Relaxed structures: InGaO2

The crystal structure of InGaO2 was changed from R3m to P63/mmc or Pna21. The composition was held, and the atoms and the lattice relaxed within each structure's symmetry.

InGaO2 (P63/mmc), relaxed in rev-vdW-DF2 (VASP):
{"group": "P6_3/mmc", "cell": {"a": 3.013, "c": 13.167}, "sites": [["Ga", "2a", 0, 0, 0], ["In", "2c", "1/3", "2/3", 0.25], ["O", "4f", "1/3", "2/3", 0.0774]]}

InGaO2 (Pna21), relaxed in rev-vdW-DF2 (VASP):
{"group": "Pna2_1", "cell": {"a": 5.436, "b": 8.041, "c": 5.89}, "sites": [["Ga", "4a", 0.0726, 0.1257, 0.0006], ["In", "4a", 0.0867, 0.6256, 0.9582], ["O", "4a", 0.0493, 0.0166, 0.2842], ["O", "4a", 0.0892, 0.6699, 0.5198]]}
